Relaxed structures: CaY2Cu6

One point defect at a time was put into CaY2Cu6: Cu vacancy; Y vacancy; Cu interstitial. The perfect cell has 27 atoms. Its lattice was held, and the atoms relaxed.

A neutral Cu vacancy in CaY2Cu6 (P6/mmm), 27-atom cell, relaxed in r2SCAN:
26
Lattice="3.6357 -6.2972 -3.6326 -7.2714 0 -3.6326 3.6357 6.2972 -3.6326" pbc="T T T"
Cu -1.2 -2.091 -9.079
Cu -1.2 2.091 -9.079
Y -3.614 -2.136 -7.268
Ca 0.057 0 -7.268
Y -3.614 2.136 -7.268
Y 3.628 -2.099 -7.243
Y 3.628 2.099 -7.243
Cu -1.197 -2.121 -5.463
Cu -4.831 0 -5.523
Cu -2.424 0 -5.489
Cu -1.197 2.121 -5.463
Cu -2.408 -4.175 -5.446
Cu 2.38 -4.218 -5.436
Cu 1.224 -2.114 -5.43
Cu 2.437 0 -5.373
Cu 4.843 0 -5.437
Cu 1.224 2.114 -5.43
Cu -2.408 4.175 -5.446
Cu 2.38 4.218 -5.436
Y -3.629 -2.096 -3.65
Y -3.629 2.096 -3.65
Ca -7.248 0 -3.639
Ca -0.051 0 -3.627
Cu 1.211 -2.113 -1.837
Cu -2.548 0 -1.793
Cu 1.211 2.113 -1.837

A neutral Cu vacancy in CaY2Cu6 (P6/mmm), 27-atom cell, relaxed in PBEsol:
26
Lattice="3.6223 -6.2739 -3.5482 -7.2445 0 -3.5482 3.6223 6.2739 -3.5482" pbc="T T T"
Cu -1.181 -2.081 -8.873
Cu -1.181 2.081 -8.873
Y -3.564 -2.174 -7.104
Y 3.601 -2.064 -7.06
Ca 0.077 0 -7.073
Y 3.601 2.064 -7.06
Y -3.564 2.174 -7.104
Cu -4.816 0 -5.506
Cu -2.422 0 -5.391
Cu -2.374 -4.202 -5.309
Cu 2.363 -4.209 -5.32
Cu -1.199 -2.125 -5.325
Cu 4.832 0 -5.274
Cu -1.199 2.125 -5.325
Cu -2.374 4.202 -5.309
Cu 2.363 4.209 -5.32
Cu 1.215 -2.111 -5.238
Cu 1.215 2.111 -5.238
Cu 2.431 0 -5.132
Y -3.624 -2.09 -3.578
Ca -7.211 0 -3.575
Y -3.624 2.09 -3.578
Ca -0.111 0 -3.544
Cu 1.208 -2.107 -1.867
Cu 1.208 2.107 -1.867
Cu -2.586 0 -1.761

A neutral Y vacancy in CaY2Cu6 (P6/mmm), 27-atom cell, relaxed in r2SCAN:
{"group": "R32", "cell": {"a": 12.594, "c": 10.898}, "sites": [["Ca", "9d", 0, 0.6455, 0], ["Cu", "18f", 0.1079, 0.5527, 0.5296], ["Cu", "18f", 0.1087, 0.2191, 0.5124], ["Cu", "18f", 0.1087, 0.2187, 0.1187], ["Y", "6c", 0, 0, 0.3121], ["Y", "9d", 0, 0.3529, 0]]}

A neutral Y vacancy in CaY2Cu6 (P6/mmm), 27-atom cell, relaxed in PBEsol:
{"group": "R32", "cell": {"a": 12.548, "c": 10.645}, "sites": [["Ca", "9d", 0, 0.6439, 0], ["Cu", "18f", 0.1076, 0.5521, 0.5292], ["Cu", "18f", 0.1086, 0.2178, 0.1129], ["Cu", "18f", 0.1087, 0.2191, 0.515], ["Y", "6c", 0, 0, 0.3101], ["Y", "9d", 0, 0.3544, 0]]}

A neutral Cu interstitial in CaY2Cu6 (P6/mmm), 27-atom cell, relaxed in r2SCAN:
28
Lattice="3.6357 -6.2972 -3.6326 -7.2714 0 -3.6326 3.6357 6.2972 -3.6326" pbc="T T T"
Cu -1.185 -2.174 -9.339
Cu 2.345 -0.135 -9.339
Cu -1.35 2.189 -8.86
Cu -2.51 4.197 -7.649
Y -3.448 -2.171 -7.263
Ca -0.026 -0.105 -7.251
Y 3.474 1.826 -7.263
Y 0.248 4.087 -7.178
Cu -1.269 2.048 -5.602
Cu -2.462 -4.259 -5.425
Cu 2.345 -4.212 -5.403
Cu -1.188 -2.182 -5.365
Cu -2.48 -0.089 -5.398
Cu 2.354 -0.137 -5.365
Cu 4.79 -0.073 -5.425
Cu 1.187 2.029 -5.398
Cu -2.446 4.087 -5.317
Cu 1.177 -2.189 -5.17
Cu -4.95 -0.198 -5.202
Cu 2.517 4.112 -5.202
Ca -0.151 0.112 -3.603
Y -3.667 2.032 -3.607
Y -0.057 4.116 -3.607
Ca 3.411 -6.057 -3.549
Y 3.478 1.754 -3.546
Cu 1.17 -2.176 -2.699
Cu -2.495 -0.082 -1.771
Cu 1.189 2.045 -1.771

A neutral Cu interstitial in CaY2Cu6 (P6/mmm), 27-atom cell, relaxed in PBEsol:
28
Lattice="3.6223 -6.2739 -3.5482 -7.2445 0 -3.5482 3.6223 6.2739 -3.5482" pbc="T T T"
Cu -1.159 -2.174 -9.164
Cu 2.333 -0.158 -9.164
Cu -1.346 2.182 -8.59
Cu -2.48 4.146 -7.338
Y -3.464 -2.165 -7.099
Ca -0.04 -0.08 -7.092
Y 3.478 1.842 -7.099
Cu -1.292 2.089 -5.601
Cu -2.445 -4.247 -5.306
Cu 2.339 -4.2 -5.288
Cu -1.182 -2.172 -5.29
Cu -2.469 -0.074 -5.309
Cu 2.343 -0.137 -5.29
Cu 4.772 -0.081 -5.306
Cu 1.17 2.027 -5.309
Cu 1.172 -2.179 -5.095
Cu -4.936 -0.211 -5.027
Cu -2.445 4.085 -5.013
Cu 2.521 4.095 -5.027
Ca 3.399 -6.037 -3.475
Y -3.329 -2.176 -3.485
Ca -0.152 0.114 -3.545
Y 3.419 1.72 -3.485
Y -3.654 1.998 -3.527
Y -0.033 4.089 -3.527
Cu 1.159 -2.157 -2.586
Cu -2.484 -0.083 -1.719
Cu 1.184 2.035 -1.719
